Relaxed structures: Ag2ZnSiO4

Biaxial strain was applied to Ag2ZnSiO4 in the (010) plane. Positive strain is tensile. The atoms and the rest of the lattice relaxed, so that the only stress is the imposed one.

Ag2ZnSiO4 (Pc), +0.5% biaxial strain in the (010) plane, relaxed in r2SCAN (VASP):
{"group": "Pc", "cell": {"a": 5.501, "b": 5.413, "c": 8.826, "beta": 127.54}, "sites": [["Ag", "2a", 0.7564, 0.2995, 0.2584], ["Ag", "2a", 0.9678, 0.1977, 0.9843], ["O", "2a", 0.2107, 0.2075, 0.5611], ["O", "2a", 0.3451, 0.3948, 0.276], ["O", "2a", 0.5024, 0.16, 0.9402], ["O", "2a", 0.9115, 0.2886, 0.7069], ["Si", "2a", 0.2416, 0.3145, 0.7458], ["Zn", "2a", 0.4954, 0.1888, 0.4983]]}

Ag2ZnSiO4 (Pc), +0.5% biaxial strain in the (010) plane, relaxed in PBEsol (VASP):
{"group": "Pc", "cell": {"a": 5.545, "b": 5.345, "c": 8.78, "beta": 127.99}, "sites": [["Ag", "2a", 0.7579, 0.3045, 0.2672], ["Ag", "2a", 0.95, 0.1941, 0.9736], ["O", "2a", 0.2136, 0.2036, 0.5605], ["O", "2a", 0.3399, 0.3825, 0.2694], ["O", "2a", 0.5114, 0.1707, 0.9476], ["O", "2a", 0.9151, 0.2905, 0.707], ["Si", "2a", 0.2442, 0.3198, 0.7458], ["Zn", "2a", 0.4989, 0.1842, 0.5]]}

Ag2ZnSiO4 (Pc), +1% biaxial strain in the (010) plane, relaxed in r2SCAN (VASP):
{"group": "Pc", "cell": {"a": 5.528, "b": 5.371, "c": 8.87, "beta": 127.54}, "sites": [["Ag", "2a", 0.7567, 0.3011, 0.2609], ["Ag", "2a", 0.9637, 0.1967, 0.9808], ["O", "2a", 0.2142, 0.2085, 0.5628], ["O", "2a", 0.3418, 0.3899, 0.2747], ["O", "2a", 0.5033, 0.164, 0.941], ["O", "2a", 0.9127, 0.2872, 0.7058], ["Si", "2a", 0.2422, 0.3162, 0.7459], ["Zn", "2a", 0.4964, 0.1875, 0.4992]]}

Ag2ZnSiO4 (Pc), +1% biaxial strain in the (010) plane, relaxed in PBEsol (VASP):
{"group": "Pc", "cell": {"a": 5.572, "b": 5.307, "c": 8.823, "beta": 127.99}, "sites": [["Ag", "2a", 0.7564, 0.3055, 0.2678], ["Ag", "2a", 0.9476, 0.1941, 0.9719], ["O", "2a", 0.2148, 0.2046, 0.561], ["O", "2a", 0.3385, 0.3794, 0.269], ["O", "2a", 0.5123, 0.1723, 0.9474], ["O", "2a", 0.9169, 0.2889, 0.7069], ["Si", "2a", 0.2446, 0.3203, 0.7457], ["Zn", "2a", 0.4999, 0.1846, 0.5014]]}

Ag2ZnSiO4 (Pc), +1.5% biaxial strain in the (010) plane, relaxed in r2SCAN (VASP):
{"group": "Pc", "cell": {"a": 5.556, "b": 5.332, "c": 8.914, "beta": 127.54}, "sites": [["Ag", "2a", 0.7558, 0.3018, 0.2621], ["Ag", "2a", 0.9604, 0.1961, 0.9784], ["O", "2a", 0.2165, 0.2094, 0.5638], ["O", "2a", 0.3397, 0.3861, 0.2738], ["O", "2a", 0.5039, 0.1662, 0.9412], ["O", "2a", 0.9143, 0.2861, 0.7054], ["Si", "2a", 0.2428, 0.3171, 0.7459], ["Zn", "2a", 0.4976, 0.1877, 0.5005]]}

Ag2ZnSiO4 (Pc), +1.5% biaxial strain in the (010) plane, relaxed in PBEsol (VASP):
{"group": "Pc", "cell": {"a": 5.6, "b": 5.271, "c": 8.867, "beta": 127.99}, "sites": [["Ag", "2a", 0.7546, 0.3067, 0.2683], ["Ag", "2a", 0.9457, 0.1938, 0.9704], ["O", "2a", 0.2158, 0.2057, 0.5614], ["O", "2a", 0.3374, 0.3764, 0.2688], ["O", "2a", 0.513, 0.1737, 0.947], ["O", "2a", 0.9186, 0.2875, 0.7069], ["Si", "2a", 0.245, 0.3207, 0.7455], ["Zn", "2a", 0.5009, 0.1851, 0.5028]]}

Ag2ZnSiO4 (Pc), +1.5% biaxial strain in the (010) plane, other dimensions held, relaxed in r2SCAN (VASP):
{"group": "Pc", "cell": {"a": 5.556, "b": 5.46, "c": 8.914, "beta": 127.54}, "sites": [["Ag", "2a", 0.755, 0.3047, 0.2574], ["Ag", "2a", 0.9705, 0.197, 0.9854], ["O", "2a", 0.2111, 0.2091, 0.5616], ["O", "2a", 0.3443, 0.3982, 0.2776], ["O", "2a", 0.501, 0.1572, 0.9383], ["O", "2a", 0.9129, 0.2851, 0.7066], ["Si", "2a", 0.2416, 0.3123, 0.7459], ["Zn", "2a", 0.4945, 0.1903, 0.4982]]}

Ag2ZnSiO4 (Pc), +1.5% biaxial strain in the (010) plane, other dimensions held, relaxed in PBEsol (VASP):
{"group": "Pc", "cell": {"a": 5.6, "b": 5.386, "c": 8.867, "beta": 127.99}, "sites": [["Ag", "2a", 0.7553, 0.3085, 0.2656], ["Ag", "2a", 0.9526, 0.1943, 0.975], ["O", "2a", 0.2126, 0.2055, 0.5602], ["O", "2a", 0.3408, 0.3863, 0.2716], ["O", "2a", 0.5104, 0.1668, 0.945], ["O", "2a", 0.9169, 0.2875, 0.7073], ["Si", "2a", 0.244, 0.3174, 0.7457], ["Zn", "2a", 0.4984, 0.1862, 0.5005]]}
